Crystal record: Cs2TiBrI4Cl (Cm)

Cs2TiBrI4Cl was derived from Cs2SnBrI5 (I4mm; itself made from Cs2SnI6 by substitution) by replacing Sn by Ti, then replacing 20% of the I by Cl in an ordered pattern.

Method
Structure relaxed by LDA in a DFT program. Also run on that structure: the hybrid HSE06+D3(BJ)-ATM. Relaxed separately: the machine-learned potential PET-MAD-S 1.6+D3(BJ).

Computing times, on virtual CPUs of a shared Intel Xeon (Granite Rapids) server
Method | k-points | One run
LDA | 5×5×5 | 4.8 min on 1 CPU
HSE06+D3(BJ)-ATM | 3×3×3 | 8.1 min on 2 CPUs
PET-MAD-S 1.6+D3(BJ) | n/a | under 1 s on 1 CPU
One run is the wall time to compute the 9-atom cell from scratch, at fixed geometry with those k-points, plus any analysis of its bands, orbitals and charges, which differs between methods.

Spin-orbit coupling is left out of the properties listed below, though the crystal holds I. The formation energy's elemental references include the Br2 molecule and the I2 molecule.

Structure
Monoclinic, Cm (No. 8), with a = 10.798 Å, b = 10.795 Å, c = 7.611 Å, β = 134.4°
Br 2a (0.2306, 0, 0.468)
Ti 2a (0.9971, 0, 0.016)
Cl 2a (0.7843, 0, 0.013)
I 2a (0.2435, 0, 0.999), 2a (0.7522, 0, 0.511), 4b (0.4986, 0.2483, 0.998)
Cs 4b (0.4976, 0.2508, 0.498)

Properties
Band gap (eV): LDA gives 0.50, HSE06+D3(BJ)-ATM gives 1.52
Formation energy (eV/atom): LDA gives −1.651, PET-MAD-S 1.6+D3(BJ) gives −1.742
Volume per atom (Å³): LDA gives 35.19, PET-MAD-S 1.6+D3(BJ) gives 38.58
Harmonic-mean electron mass (m_e): LDA gives 1.103

In LDA the gap is indirect; the valence edge is mainly I p; the conduction edge is mainly Ti d.

Stability
At 0 K, PET-MAD-S 1.6+D3(BJ) finds a vibration that is very soft or unstable. Its LDA energy of mixing from Cs2TiBrI5 and Cs2TiBrCl5 in the I4mm structure is +10 meV/atom.